Relaxed structures: Cu4SnGeS6

Biaxial strain was applied to Cu4SnGeS6 in the (100) plane. Positive strain is tensile. Indices refer to the conventional cell of the ordered crystal (Cm). The atoms and the rest of the lattice relaxed, so that the only stress is the imposed one.

Cu4SnGeS6 (Cm), relaxed in PBEsol (our DFT code):
{"group": "Cm", "cell": {"a": 6.491, "b": 11.232, "c": 6.493, "beta": 108.34}, "sites": [["Cu", "4b", 0.0003, 0.1712, 0.5015], ["Cu", "4b", 0.0009, 0.3342, 0.9968], ["Ge", "2a", 0.486, 0, 0.5145], ["S", "2a", 0.3665, 0.5, 0.6056], ["S", "2a", 0.3935, 0, 0.1353], ["S", "4b", 0.3637, 0.3192, 0.1358], ["S", "4b", 0.3687, 0.1673, 0.6318], ["Sn", "2a", 0.4851, 0.5, 0.0146]]}

Cu4SnGeS6 (Cm), relaxed in N12 (VASP):
{"group": "Cm", "cell": {"a": 6.513, "b": 11.249, "c": 6.513, "beta": 108.78}, "sites": [["Cu", "4b", 0.0006, 0.172, 0.5008], ["Cu", "4b", 0.0006, 0.3339, 0.9975], ["Ge", "2a", 0.4858, 0, 0.5147], ["S", "2a", 0.3617, 0.5, 0.6099], ["S", "2a", 0.3892, 0, 0.1401], ["S", "4b", 0.3658, 0.3222, 0.1333], ["S", "4b", 0.3715, 0.164, 0.6295], ["Sn", "2a", 0.4849, 0.5, 0.0148]]}

Cu4SnGeS6 (Cm), relaxed in AM05 (SIESTA):
{"group": "Cm", "cell": {"a": 6.528, "b": 11.3, "c": 6.53, "beta": 108.05}, "sites": [["Cu", "4b", 0.0009, 0.1714, 0.5012], ["Cu", "4b", 0.0013, 0.3339, 0.9963], ["Ge", "2a", 0.4859, 0, 0.5145], ["S", "2a", 0.3677, 0.5, 0.6048], ["S", "2a", 0.3942, 0, 0.1341], ["S", "4b", 0.3628, 0.3186, 0.1368], ["S", "4b", 0.3679, 0.1679, 0.6325], ["Sn", "2a", 0.4847, 0.5, 0.0148]]}

Cu4SnGeS6 (Cm), +1% biaxial strain in the (100) plane, relaxed in PBEsol (our DFT code):
{"group": "Cm", "cell": {"a": 6.457, "b": 11.344, "c": 6.558, "beta": 108.72}, "sites": [["Cu", "4b", 0.0016, 0.1715, 0.4992], ["Cu", "4b", 0.0016, 0.3344, 0.0037], ["Ge", "2a", 0.0143, 0.5, 0.4857], ["S", "2a", 0.1053, 0.5, 0.864], ["S", "2a", 0.131, 0, 0.3933], ["S", "4b", 0.1293, 0.3331, 0.368], ["S", "4b", 0.1347, 0.1805, 0.8639], ["Sn", "2a", 0.0169, 0, 0.9856]]}

Cu4SnGeS6 (Cm), +1% biaxial strain in the (100) plane, relaxed in r2SCAN (our DFT code):
{"group": "Cm", "cell": {"a": 6.514, "b": 11.422, "c": 6.611, "beta": 108.96}, "sites": [["Cu", "4b", 0.0014, 0.1722, 0.4995], ["Cu", "4b", 0.002, 0.334, 0.0035], ["Ge", "2a", 0.0143, 0.5, 0.4852], ["S", "2a", 0.1079, 0.5, 0.8606], ["S", "2a", 0.1343, 0, 0.3903], ["S", "4b", 0.1277, 0.3354, 0.3695], ["S", "4b", 0.1334, 0.1784, 0.8658], ["Sn", "2a", 0.0163, 0, 0.9854]]}

Cu4SnGeS6 (Cm), +1% biaxial strain in the (100) plane, relaxed in HSE06 (our DFT code):
{"group": "Cm", "cell": {"a": 6.57, "b": 11.484, "c": 6.665, "beta": 109.66}, "sites": [["Cu", "4b", 0.0011, 0.172, 0.5002], ["Cu", "4b", 0.0017, 0.3348, 0.0037], ["Ge", "2a", 0.0147, 0.5, 0.484], ["S", "2a", 0.113, 0.5, 0.8552], ["S", "2a", 0.139, 0, 0.3843], ["S", "4b", 0.125, 0.3382, 0.3728], ["S", "4b", 0.131, 0.176, 0.869], ["Sn", "2a", 0.0176, 0, 0.9834]]}

Cu4SnGeS6 (Cm), +2% biaxial strain in the (100) plane, relaxed in PBEsol (our DFT code):
{"group": "Cm", "cell": {"a": 6.425, "b": 11.457, "c": 6.623, "beta": 109.06}, "sites": [["Cu", "4b", 0.003, 0.1718, 0.4999], ["Cu", "4b", 0.004, 0.3343, 0.004], ["Ge", "2a", 0.0147, 0.5, 0.486], ["S", "2a", 0.1044, 0.5, 0.8635], ["S", "2a", 0.129, 0, 0.3924], ["S", "4b", 0.1273, 0.3335, 0.3677], ["S", "4b", 0.1332, 0.1802, 0.8636], ["Sn", "2a", 0.0188, 0, 0.986]]}

Cu4SnGeS6 (Cm), +2% biaxial strain in the (100) plane, relaxed in r2SCAN (our DFT code):
{"group": "Cm", "cell": {"a": 6.484, "b": 11.535, "c": 6.677, "beta": 109.3}, "sites": [["Cu", "4b", 0.003, 0.1727, 0.5005], ["Cu", "4b", 0.0042, 0.3339, 0.0039], ["Ge", "2a", 0.0145, 0.5, 0.4851], ["S", "2a", 0.1069, 0.5, 0.8597], ["S", "2a", 0.1325, 0, 0.389], ["S", "4b", 0.126, 0.3359, 0.3694], ["S", "4b", 0.132, 0.178, 0.8657], ["Sn", "2a", 0.0179, 0, 0.9854]]}

Cu4SnGeS6 (Cm), +2% biaxial strain in the (100) plane, relaxed in HSE06 (our DFT code):
{"group": "Cm", "cell": {"a": 6.545, "b": 11.598, "c": 6.731, "beta": 109.99}, "sites": [["Cu", "4b", 0.0024, 0.1728, 0.5016], ["Cu", "4b", 0.0038, 0.3344, 0.0042], ["Ge", "2a", 0.0147, 0.5, 0.4836], ["S", "2a", 0.1118, 0.5, 0.8533], ["S", "2a", 0.1373, 0, 0.3825], ["S", "4b", 0.1236, 0.3389, 0.3728], ["S", "4b", 0.1299, 0.1753, 0.8691], ["Sn", "2a", 0.0187, 0, 0.9833]]}

Cu4SnGeS6 (Cm), +3% biaxial strain in the (100) plane, relaxed in PBEsol (our DFT code) (doubtful):
{"group": "Cm", "cell": {"a": 6.394, "b": 11.569, "c": 6.688, "beta": 109.39}, "sites": [["Cu", "4b", 0.0041, 0.1721, 0.5006], ["Cu", "4b", 0.0059, 0.3342, 0.0042], ["Ge", "2a", 0.0154, 0.5, 0.4863], ["S", "2a", 0.1037, 0.5, 0.8632], ["S", "2a", 0.1275, 0, 0.3916], ["S", "4b", 0.1255, 0.3338, 0.3673], ["S", "4b", 0.1316, 0.1798, 0.8632], ["Sn", "2a", 0.0209, 0, 0.9865]]}

Cu4SnGeS6 (Cm), +3% biaxial strain in the (100) plane, relaxed in N12 (VASP):
{"group": "Cm", "cell": {"a": 6.432, "b": 11.586, "c": 6.708, "beta": 109.76}, "sites": [["Cu", "4b", 0.0022, 0.1747, 0.5027], ["Cu", "4b", 0.0057, 0.3327, 0.0043], ["Ge", "2a", 0.0147, 0.5, 0.485], ["S", "2a", 0.1083, 0.5, 0.8561], ["S", "2a", 0.1336, 0, 0.3848], ["S", "4b", 0.1238, 0.3376, 0.3704], ["S", "4b", 0.131, 0.1764, 0.8664], ["Sn", "2a", 0.0198, 0, 0.9847]]}

Cu4SnGeS6 (Cm), +3% biaxial strain in the (100) plane, relaxed in r2SCAN (our DFT code):
{"group": "Cm", "cell": {"a": 6.456, "b": 11.648, "c": 6.742, "beta": 109.61}, "sites": [["Cu", "4b", 0.0037, 0.1735, 0.5014], ["Cu", "4b", 0.0061, 0.3337, 0.0042], ["Ge", "2a", 0.0149, 0.5, 0.4852], ["S", "2a", 0.1063, 0.5, 0.859], ["S", "2a", 0.1311, 0, 0.3879], ["S", "4b", 0.1243, 0.3364, 0.3691], ["S", "4b", 0.1308, 0.1776, 0.8654], ["Sn", "2a", 0.0197, 0, 0.9857]]}

Cu4SnGeS6 (Cm), +3% biaxial strain in the (100) plane, relaxed in HSE06 (our DFT code):
{"group": "Cm", "cell": {"a": 6.521, "b": 11.712, "c": 6.797, "beta": 110.29}, "sites": [["Cu", "4b", 0.0028, 0.1741, 0.503], ["Cu", "4b", 0.0056, 0.3338, 0.0047], ["Ge", "2a", 0.0151, 0.5, 0.4834], ["S", "2a", 0.1111, 0.5, 0.8516], ["S", "2a", 0.1361, 0, 0.3804], ["S", "4b", 0.1222, 0.3396, 0.3728], ["S", "4b", 0.1291, 0.1746, 0.8692], ["Sn", "2a", 0.0201, 0, 0.9833]]}

Cu4SnGeS6 (Cm), +3% biaxial strain in the (100) plane, relaxed in AM05 (SIESTA):
{"group": "Cm", "cell": {"a": 6.427, "b": 11.639, "c": 6.725, "beta": 109.1}, "sites": [["Cu", "4b", 0.004, 0.1721, 0.501], ["Cu", "4b", 0.0055, 0.3338, 0.0047], ["Ge", "2a", 0.0155, 0.5, 0.4861], ["S", "2a", 0.1025, 0.5, 0.8644], ["S", "2a", 0.1263, 0, 0.3923], ["S", "4b", 0.1264, 0.3331, 0.3666], ["S", "4b", 0.1326, 0.1803, 0.8624], ["Sn", "2a", 0.0206, 0, 0.986]]}

Cu4SnGeS6 (Cm), +3% biaxial strain in the (100) plane, other dimensions held, relaxed in PBEsol (our DFT code):
{"group": "Cm", "cell": {"a": 6.511, "b": 11.569, "c": 6.688, "beta": 108.85}, "sites": [["Cu", "4b", 0.0021, 0.1723, 0.5006], ["Cu", "4b", 0.0029, 0.3335, 0.0032], ["Ge", "2a", 0.0145, 0.5, 0.4856], ["S", "2a", 0.1054, 0.5, 0.8635], ["S", "2a", 0.1307, 0, 0.392], ["S", "4b", 0.128, 0.3338, 0.3677], ["S", "4b", 0.1339, 0.1794, 0.8641], ["Sn", "2a", 0.0176, 0, 0.9859]]}

Cu4SnGeS6 (Cm), +3% biaxial strain in the (100) plane, other dimensions held, relaxed in r2SCAN (our DFT code):
{"group": "Cm", "cell": {"a": 6.565, "b": 11.648, "c": 6.742, "beta": 109.13}, "sites": [["Cu", "4b", 0.0016, 0.1737, 0.5016], ["Cu", "4b", 0.0031, 0.333, 0.0032], ["Ge", "2a", 0.0145, 0.5, 0.4846], ["S", "2a", 0.1084, 0.5, 0.8592], ["S", "2a", 0.1345, 0, 0.3882], ["S", "4b", 0.1263, 0.3364, 0.3695], ["S", "4b", 0.1326, 0.1773, 0.8662], ["Sn", "2a", 0.0174, 0, 0.9853]]}

Cu4SnGeS6 (Cm), +3% biaxial strain in the (100) plane, other dimensions held, relaxed in HSE06 (our DFT code):
{"group": "Cm", "cell": {"a": 6.62, "b": 11.712, "c": 6.797, "beta": 109.85}, "sites": [["Cu", "4b", 0.0002, 0.1746, 0.5034], ["Cu", "4b", 0.0023, 0.3333, 0.0038], ["Ge", "2a", 0.0154, 0.5, 0.4828], ["S", "2a", 0.1141, 0.5, 0.8519], ["S", "2a", 0.1403, 0, 0.3808], ["S", "4b", 0.1237, 0.3397, 0.3729], ["S", "4b", 0.1304, 0.1744, 0.8697], ["Sn", "2a", 0.019, 0, 0.9829]]}
